Hf2ZrS3Te3 (P3m1)

The starting structure is that of HfS2 (P-3m1), with 1/3 of the Hf replaced by Zr and 1/2 of the S replaced by Te in one ordered arrangement.

Structure relaxed by r2SCAN+rVV10 in the program VASP. Relaxed separately: rev-vdW-DF2 (VASP).

Computing times, on virtual CPUs of a shared AMD EPYC server
Method | k-points | One run
r2SCAN+rVV10 (VASP) | 9×9×2 | 3.3 min on 2 CPUs
rev-vdW-DF2 (VASP) | 9×9×2 | 2.4 min on 1 CPU
SCAN (VASP) | 9×9×2 | 22 min on 1 CPU
HSE06 (VASP) | 8×8×2 | 9.9 min on 16 CPUs
One run is the wall time to compute the 9-atom cell from scratch, at fixed geometry with those k-points, plus any analysis of its bands, orbitals and charges, which differs between methods. HSE06 (VASP) takes its exact exchange from every second k-point along each axis.

The formation energy's elemental references include the S8 molecule. The density of states is a broadened average over interpolated bands, and can be 20% or more from the value at the Fermi level itself.

The crystal is trigonal (P3m1). Its primitive cell in extended XYZ format, in Å:
9
Lattice="3.7875 0 0 -1.8938 3.2801 0 0 0 19.1483" pbc="T T T"
S 1.894 1.093 4.853
S 0 2.187 1.851
S 0 2.187 7.577
Zr 0 0 0.538
Te 1.894 1.093 10.769
Te 1.894 1.093 17.765
Te 0 2.187 14.429
Hf 0 0 6.211
Hf 0 0 12.6

Property | r2SCAN+rVV10 | rev-vdW-DF2
Formation energy (eV/atom) | −1.407 | −1.260
Volume per atom (Å³) | 26.43 | 25.82
Density of states at E_F (states/eV per atom) | 0.23 | 0.29

It has no band gap in r2SCAN+rVV10, and the states at the Fermi level are mainly Hf d and Zr d. It has none in HSE06 either.